Crystal record: Co3Ga3Al4 (Im-3m)

The starting structure is that of Pt3Ga7 (Im-3m), with Pt replaced by Co, and the Ga on one of its sites replaced by Al.

Method
VASP relaxed the atoms and the lattice in PBE, with PBE PAW potentials (Al, Co, Ga_d), a 520 eV cutoff, Gaussian smearing of 0.1 eV and 5×5×5 k-points along the computed cell's own vectors. The spins are collinear and spin–orbit coupling is left out, so no moment has an orbital part. An atom's moment is the part within a sphere round it, so the atoms' moments needn't add up to the cell's.

Computing times, on virtual CPUs of a shared Intel Xeon server
Method | k-points | Work | Runs | Total CPU time
PBE (VASP) | 5×5×5 | 1 cell of 20 atoms, relaxed | 5 | 83 min
A total includes any relaxation, mostly from another method's geometry, and further runs for band edges, spin states, other properties or references, whose cells and meshes can differ.

The PBE formation energy is against the pure elements, each relaxed by the same method, and has no fitted corrections. In a test on known compounds, such values lay typically 0.05 eV per atom from measured enthalpies, and over 0.18 in one case of ten. It doesn't show whether the crystal is stable against other compounds.

Structure
The crystal is cubic, Im-3m (No. 229), with a = 8.430 Å. These and the sites are of the conventional cell, and the computed one has 20 atoms.

Element | Site | Position | Spin moment in PBE (μB)
Al | 16f | 0.1563, 0.1563, 0.1563 | 0.00
Co | 12e | 0, 0, 0.3503 | 0.00
Ga | 12d | 0, 1/4, 1/2 | 0.00

Results
Property | Method and value
Net spin moment of the 20-atom cell | PBE gives 0.00 μB
Formation energy | PBE gives −0.248 eV/atom
Volume | PBE gives 14.98 Å³ per atom

In PBE the state given has no atom with a moment of 0.1 μB or more, and no gap or one of under 0.1 eV. Its spins started with sizes of 2.5 μB on Co. The crystal was first relaxed from a start with parallel spins, and two other patterns of signs were then tried at that geometry. Both ended with much the same moments as the first. An order that wasn't tried may lie lower. The relaxation kept the symmetry of the atoms and their starting spins. Any distortions of under 0.02 Å were then averaged out.